Relaxed structures: Sc4IrCuAl2

Biaxial strain was applied to Sc4IrCuAl2 in the (0001) plane. Positive strain is tensile. Indices refer to the conventional cell of the ordered crystal (R-3m). On the cubic axes of the simpler crystal in which Cu and Ir aren't told apart, (0001) is of the type {111}. The atoms and the rest of the lattice relaxed, so that the only stress is the imposed one.

Sc4IrCuAl2 (R-3m), -1% biaxial strain in the (0001) plane, relaxed in PBE (GPAW):
{"group": "R-3m", "cell": {"a": 4.643, "c": 23.072}, "sites": [["Al", "6c", 0, 0, 0.2507], ["Cu", "3a", 0, 0, 0], ["Ir", "3b", 0, 0, 0.5], ["Sc", "6c", 0, 0, 0.1255], ["Sc", "6c", 0, 0, 0.3752]]}

Sc4IrCuAl2 (R-3m), -0.5% biaxial strain in the (0001) plane, relaxed in PBE (GPAW):
{"group": "R-3m", "cell": {"a": 4.666, "c": 23.01}, "sites": [["Al", "6c", 0, 0, 0.2508], ["Cu", "3a", 0, 0, 0], ["Ir", "3b", 0, 0, 0.5], ["Sc", "6c", 0, 0, 0.1255], ["Sc", "6c", 0, 0, 0.3755]]}

Sc4IrCuAl2 (R-3m), +0.5% biaxial strain in the (0001) plane, relaxed in PBE (GPAW):
{"group": "R-3m", "cell": {"a": 4.713, "c": 22.897}, "sites": [["Al", "6c", 0, 0, 0.2511], ["Cu", "3a", 0, 0, 0], ["Ir", "3b", 0, 0, 0.5], ["Sc", "6c", 0, 0, 0.1254], ["Sc", "6c", 0, 0, 0.3762]]}

Sc4IrCuAl2 (R-3m), +1% biaxial strain in the (0001) plane, relaxed in PBE (GPAW):
{"group": "R-3m", "cell": {"a": 4.736, "c": 22.844}, "sites": [["Al", "6c", 0, 0, 0.2512], ["Cu", "3a", 0, 0, 0], ["Ir", "3b", 0, 0, 0.5], ["Sc", "6c", 0, 0, 0.1254], ["Sc", "6c", 0, 0, 0.3765]]}

Sc4IrCuAl2 (R-3m), +1% biaxial strain in the (0001) plane, other dimensions held, relaxed in PBE (GPAW):
{"group": "R-3m", "cell": {"a": 4.736, "c": 22.952}, "sites": [["Al", "6c", 0, 0, 0.2513], ["Cu", "3a", 0, 0, 0], ["Ir", "3b", 0, 0, 0.5], ["Sc", "6c", 0, 0, 0.1255], ["Sc", "6c", 0, 0, 0.3765]]}
